RbCa2V3O10 (P4/mmm)

The starting structure is that of RbCa2Ta3O10 (P4/mmm), with Ta replaced by V.

VASP relaxed the atoms and the lattice in PBE+U, with PBE PAW potentials (O, Ca_pv, V_pv, Rb_sv), a 520 eV cutoff, Gaussian smearing of 0.05 eV, U = 3.25 eV on V d and 6×6×2 k-points along the computed cell's own vectors. r2SCAN was run once at that geometry, with no U, from the same starting spins. The spins are collinear and spin–orbit coupling is left out, so no moment has an orbital part. An atom's moment is the part within a sphere round it, so the atoms' moments needn't add up to the cell's.

Computing times, on virtual CPUs of a shared server
Method | k-points | Work | Runs | Total CPU time
PBE+U (VASP) | 6×6×2 | 1 cell of 16 atoms, relaxed | 4 | 64 min
r2SCAN (VASP) | 6×6×2 | 1 cell of 16 atoms, fixed geometry | 1 | 43 min
A total includes any relaxation, mostly from another method's geometry, and further runs for band edges, spin states, other properties or references, whose cells and meshes can differ.

A machine-learned potential finds that the relaxed structure, once disturbed, distorts and gains about 21 meV per atom or more. The PBE+U formation energy is against the pure elements, each relaxed by the same method but with no U on V. It includes the fitted corrections of Wang et al. (2021) that the Materials Project uses: −0.687 eV for each O and −1.700 eV for each V. In a test on known compounds, such values lay typically 0.05 eV per atom from measured enthalpies, and over 0.18 in one case of ten. It doesn't show whether the crystal is stable against other compounds.

The crystal is tetragonal, P4/mmm (No. 123), with a = 3.743 Å, c = 14.673 Å. These and the sites are of the conventional cell, and the computed one has 16 atoms.

Element | Site | Position | Spin moment in PBE+U (μB) | Spin moment in r2SCAN (μB)
O | 2g | 0, 0, 0.3974 | 0.00 | 0.00
O | 4i | 0, 1/2, 0.2583 | 0.00 | 0.00
O | 2f | 0, 1/2, 0 | 0.00 | 0.00
O | 2g | 0, 0, 0.1267 | 0.00 | 0.00
Ca | 2h | 1/2, 1/2, 0.1448 | 0.00 | 0.00
V | 1a | 0, 0, 0 | 0.00 | 0.00
V | 2g | 0, 0, 0.2837 | 0.00 | 0.00
Rb | 1d | 1/2, 1/2, 1/2 | 0.00 | 0.00

Property | Method and value
Net spin moment of the 16-atom cell | PBE+U gives 0.00 μB, r2SCAN gives 0.00 μB
Formation energy | PBE+U gives −2.657 eV/atom
Volume | PBE+U gives 12.85 Å³ per atom

In PBE+U the state given has no atom with a moment of 0.1 μB or more, and a gap at the computed k-points. Its spins started with sizes of 3 μB on V. The crystal was first relaxed from a start with parallel spins, and two other patterns of signs were then tried at that geometry. Both ended with much the same moments as the first. An order that wasn't tried may lie lower. The relaxation kept the symmetry of the atoms and their starting spins. Any distortions of under 0.02 Å were then averaged out.